Relaxed structures: WTi2VO8

A uniaxial stress strained WTi2VO8 along [010]. Positive strain is tensile. Indices refer to the conventional cell of the ordered crystal (C222). On the tetragonal axes of the simpler crystal in which V and W aren't told apart, [010] is of the type <001>. The atoms and the rest of the lattice relaxed, so that the only stress is the imposed one.

WTi2VO8 (C222), +1.2% uniaxial strain along [010], spin-polarized, relaxed in PBEsol (VASP):
{"group": "C222", "cell": {"a": 5.454, "b": 9.232, "c": 5.455}, "sites": [["O", "4g", 0, 0.2169, 0], ["O", "4h", 0, 0.2903, 0.5], ["O", "8l", 0.2479, 0.4677, 0.2528], ["Ti", "4k", 0.25, 0.25, 0.2319], ["V", "2a", 0, 0, 0], ["W", "2c", 0, 0.5, 0.5]]}

WTi2VO8 (C222), +2.4% uniaxial strain along [010], spin-polarized, relaxed in PBEsol (VASP):
{"group": "C222", "cell": {"a": 5.439, "b": 9.342, "c": 5.441}, "sites": [["O", "4g", 0, 0.214, 0], ["O", "4h", 0, 0.2921, 0.5], ["O", "8l", 0.2477, 0.4656, 0.2527], ["Ti", "4k", 0.25, 0.25, 0.233], ["V", "2a", 0, 0, 0], ["W", "2c", 0, 0.5, 0.5]]}

WTi2VO8 (C222), +3.6% uniaxial strain along [010], spin-polarized, relaxed in PBEsol (VASP):
{"group": "C222", "cell": {"a": 5.424, "b": 9.451, "c": 5.424}, "sites": [["O", "4g", 0, 0.2115, 0], ["O", "4h", 0, 0.2939, 0.5], ["O", "8l", 0.2476, 0.4635, 0.2527], ["Ti", "4k", 0.25, 0.25, 0.2339], ["V", "2a", 0, 0, 0], ["W", "2c", 0, 0.5, 0.5]]}

WTi2VO8 (C222), +3.6% uniaxial strain along [010], other dimensions held, spin-polarized, relaxed in PBEsol (VASP):
{"group": "C222", "cell": {"a": 5.468, "b": 9.451, "c": 5.47}, "sites": [["O", "4g", 0, 0.212, 0], ["O", "4h", 0, 0.2941, 0.5], ["O", "8l", 0.2466, 0.4633, 0.2535], ["Ti", "4k", 0.25, 0.25, 0.2326], ["V", "2a", 0, 0, 0], ["W", "2c", 0, 0.5, 0.5]]}
